Crystal record: Tl16AlGa (C2/m)

This crystal was built from In8Al (I4/mmm) by replacing In by Tl, then replacing 50% of the Al by Ga in an ordered pattern.

Method
Structure relaxed by PBEsol in a DFT program. Relaxed separately: the hybrid HSE06, the machine-learned potential PET-MAD-S 1.6 and r2SCAN.

Computing times, on virtual CPUs of a shared AMD EPYC server
Method | k-points | One run
PBEsol | 6×6×6 | 2.2 min on 2 CPUs
r2SCAN | 6×6×6 | 65 s on 4 CPUs
HSE06 | 6×6×6 | 1.8 min on 16 CPUs
PET-MAD-S 1.6 | n/a | under 1 s on 1 CPU
One run is the wall time to compute the 18-atom cell from scratch, at fixed geometry with those k-points, plus any analysis of its bands, orbitals and charges, which differs between methods.

HSE06 tends to make a metal's bands too wide and its moments too large, so a GGA is often nearer to measurement. The density of states is a broadened average over interpolated bands, and can be 20% or more from the value at the Fermi level itself. The k-mesh alone changes the proportions of a cell here by 3.0%, so axial ratios and single lattice constants are uncertain by about that much.

Structure
The crystal is monoclinic, C2/m (No. 12), with a = 11.844 Å, b = 11.539 Å, c = 7.647 Å, β = 108.7°. Its sites are Ga 2a (0, 0, 0); Al 2c (0, 0, 1/2); Tl 8j (0.3397, 0.3416, 0.173), 8j (0.1609, 0.1567, 0.335), 4g (0, 0.3258, 0), 4h (0, 0.3323, 1/2), 4i (0.3331, 0, 0.163), 4i (0.6615, 0, 0.327).

Stability
At 0 K, r2SCAN finds a vibration that is very soft or unstable. In PBEsol it is unstable against its elements.

Properties
Method | Formation energy (eV/atom) | Volume per atom (Å³) | Density of states within 0.4 eV of E_F (states/eV per atom)
PBEsol | 0.057 | 27.50 | 0.44
HSE06 | 0.066 | 29.07 | 0.41
PET-MAD-S 1.6 | 0.068 | 29.36 | n/a
r2SCAN | 0.078 | 28.93 | 0.46

It has no band gap in PBEsol, and the states at the Fermi level are mainly Tl p. It has none in HSE06 either.